Relaxed structures: WMoSSe3

In WMoSSe3, one S atom in 4 (next to 1 Mo and 2 W) was replaced by P or Sb. All runs used one cell of 24 atoms, in which the atoms and the lattice relaxed.

P substituting for S (next to 1 Mo and 2 W) in WMoSSe3 (Cm), 1 in 4, relaxed in PBE+D3(BJ):
24
Lattice="-1.1501 -3.2608 5.5191 1.1502 -3.2607 -5.519 12.7624 1.6302 -0.1972" pbc="T T T"
W 10.513 -1.633 -4.505
Se 2.135 -3.269 -3.401
S 8.65 -1.645 -2.974
Se 5.442 -3.258 -2.704
Se 11.781 -1.627 -2.319
Mo 9.933 -0.001 -1.752
Mo 9.942 -3.261 -1.746
Mo 3.398 -3.258 -1.21
Se 1.57 -4.891 -0.63
Se 1.563 -1.63 -0.621
Se 7.886 -3.261 -0.267
Se 7.886 0 -0.256
Se 4.855 -4.891 0.054
Se 4.86 -1.63 0.053
S 11.016 -3.261 0.406
P 11.04 -0.001 0.401
W 9.363 -1.629 1.014
W 2.825 -4.891 1.551
W 2.834 -1.63 1.551
Se 0.985 -3.252 2.119
S 7.5 -1.616 2.545
Se 4.293 -3.263 2.815
Se 10.631 -1.635 3.2
Mo 2.249 -3.263 4.309

Sb substituting for S (next to 1 Mo and 2 W) in WMoSSe3 (Cm), 1 in 4, relaxed in PBE+D3(BJ):
24
Lattice="-1.1531 -3.2743 5.5462 1.153 -3.2741 -5.5462 12.8937 1.6375 -0.1772" pbc="T T T"
W 10.526 -1.602 -4.512
Se 2.211 -3.273 -3.391
S 8.677 -1.654 -2.984
Se 5.502 -3.274 -2.708
Se 11.822 -1.637 -2.333
Mo 9.98 -3.274 -1.758
Mo 9.964 0.001 -1.8
Mo 3.467 -3.275 -1.196
Se 1.628 -4.911 -0.617
Se 1.639 -1.637 -0.615
Se 7.91 -3.274 -0.277
Se 7.976 -0.001 -0.246
Se 4.922 -4.912 0.068
Se 4.921 -1.636 0.069
S 11.041 -3.275 0.4
Sb 11.46 0 0.477
W 9.374 -1.673 1.036
W 2.893 -4.91 1.569
W 2.892 -1.637 1.571
Se 1.058 -3.274 2.156
S 7.524 -1.62 2.562
Se 4.352 -3.274 2.84
Se 10.67 -1.637 3.213
Mo 2.314 -3.272 4.35
